Relaxed structures: MgPdF4

Films of MgPdF4 with (010) faces were cut to different thicknesses. Each has the bulk's composition, and bare surfaces. Indices refer to the conventional cell of the ordered crystal (Cmmm). On the tetragonal axes of the simpler crystal in which Mg and Pd aren't told apart, (010) is of the type {110}. The in-plane lattice was held at the bulk's, and all atoms relaxed.

MgPdF4 (Cmmm), relaxed in r2SCAN:
{"group": "Cmmm", "cell": {"a": 6.52, "b": 6.712, "c": 3.39}, "sites": [["F", "4h", 0.187, 0, 0.5], ["F", "4i", 0, 0.2876, 0], ["Mg", "2a", 0, 0, 0], ["Pd", "2c", 0, 0.5, 0.5]]}

MgPdF4 (Cmmm), relaxed in PBEsol:
{"group": "Cmmm", "cell": {"a": 6.619, "b": 6.654, "c": 3.376}, "sites": [["F", "4g", 0.2024, 0.5, 0], ["F", "4j", 0, 0.1819, 0.5], ["Mg", "2a", 0, 0, 0], ["Pd", "2c", 0, 0.5, 0.5]]}

The (010) surface of MgPdF4 (Cmmm), 6.7 Å film, relaxed in r2SCAN:
12
Lattice="3.3915 0 0 0 6.6997 0 0 0 18.7493" pbc="T T F"
F 1.696 3.35 6.453
Mg 0 3.35 7.494
Pd 1.696 0 7.648
F 0 1.26 7.597
F 0 5.439 7.597
F 1.696 3.35 8.835
F 1.696 0 9.915
Pd 1.696 3.35 11.102
F 0 2.09 11.152
F 0 4.61 11.152
Mg 0 0 11.255
F 1.696 0 12.296

The (010) surface of MgPdF4 (Cmmm), 6.7 Å film, relaxed in PBEsol:
12
Lattice="3.3761 0 0 0 6.6209 0 0 0 18.7493" pbc="T T F"
F 1.688 3.31 6.452
Mg 0 3.31 7.489
F 0 1.243 7.613
F 0 5.378 7.613
Pd 1.688 0 7.682
F 1.688 3.31 8.843
F 1.688 0 9.906
F 0 2.067 11.136
Pd 1.688 3.31 11.067
F 0 4.554 11.136
Mg 0 0 11.261
F 1.688 0 12.297

The (010) surface of MgPdF4 (Cmmm), 10.0 Å film, relaxed in r2SCAN:
18
Lattice="3.3915 0 0 0 6.6997 0 0 0 22.0798" pbc="T T F"
F 1.696 3.35 6.633
Pd 1.696 0 7.53
Mg 0 3.35 7.541
F 0 1.302 7.553
F 0 5.398 7.553
F 1.696 3.35 9.088
F 1.696 0 9.863
Mg 0 0 11.04
F 0 2.028 11.04
Pd 1.696 3.35 11.04
F 0 4.672 11.04
F 1.696 0 12.216
F 1.696 3.35 12.992
F 0 1.302 14.527
Mg 0 3.35 14.539
F 0 5.398 14.527
Pd 1.696 0 14.55
F 1.696 3.35 15.447

The (010) surface of MgPdF4 (Cmmm), 10.0 Å film, relaxed in PBEsol:
18
Lattice="3.3761 0 0 0 6.6209 0 0 0 22.0798" pbc="T T F"
F 1.688 3.31 6.615
Mg 0 3.31 7.539
Pd 1.688 0 7.561
F 0 1.276 7.569
F 0 5.345 7.569
F 1.688 3.31 9.079
F 1.688 0 9.863
Mg 0 0 11.04
F 0 2.018 11.04
Pd 1.688 3.31 11.04
F 0 4.603 11.04
F 1.688 0 12.217
F 1.688 3.31 13.001
Pd 1.688 0 14.519
F 0 1.276 14.511
Mg 0 3.31 14.54
F 0 5.345 14.511
F 1.688 3.31 15.465

The (010) surface of MgPdF4 (Cmmm), 13.3 Å film, relaxed in r2SCAN:
24
Lattice="3.3915 0 0 0 6.6997 0 0 0 25.4104" pbc="T T F"
F 1.696 3.35 6.595
Pd 1.696 0 7.511
Mg 0 3.35 7.505
F 0 1.295 7.557
F 0 5.405 7.557
F 1.696 3.35 9.043
F 1.696 0 10.054
Mg 0 0 11.03
Pd 1.696 3.35 11
F 0 1.977 11.068
F 0 4.722 11.068
F 1.696 0 12.464
F 1.696 3.35 12.947
F 0 1.372 14.342
F 0 5.327 14.342
Pd 1.696 0 14.411
Mg 0 3.35 14.381
F 1.696 3.35 15.357
F 1.696 0 16.368
Mg 0 0 17.905
F 0 2.055 17.854
Pd 1.696 3.35 17.899
F 0 4.645 17.854
F 1.696 0 18.816

The (010) surface of MgPdF4 (Cmmm), 13.3 Å film, relaxed in PBEsol:
24
Lattice="3.3761 0 0 0 6.6209 0 0 0 25.4104" pbc="T T F"
F 1.688 3.31 6.571
Pd 1.688 0 7.536
Mg 0 3.31 7.498
F 0 1.268 7.564
F 0 5.353 7.564
F 1.688 3.31 9.026
F 1.688 0 10.03
Mg 0 0 11.028
Pd 1.688 3.31 11
F 0 1.986 11.059
F 0 4.634 11.059
F 1.688 0 12.436
F 1.688 3.31 12.975
Pd 1.688 0 14.41
F 0 1.324 14.351
Mg 0 3.31 14.383
F 0 5.297 14.351
F 1.688 3.31 15.38
F 1.688 0 16.385
F 0 2.043 17.846
F 0 4.578 17.846
Mg 0 0 17.912
Pd 1.688 3.31 17.875
F 1.688 0 18.84
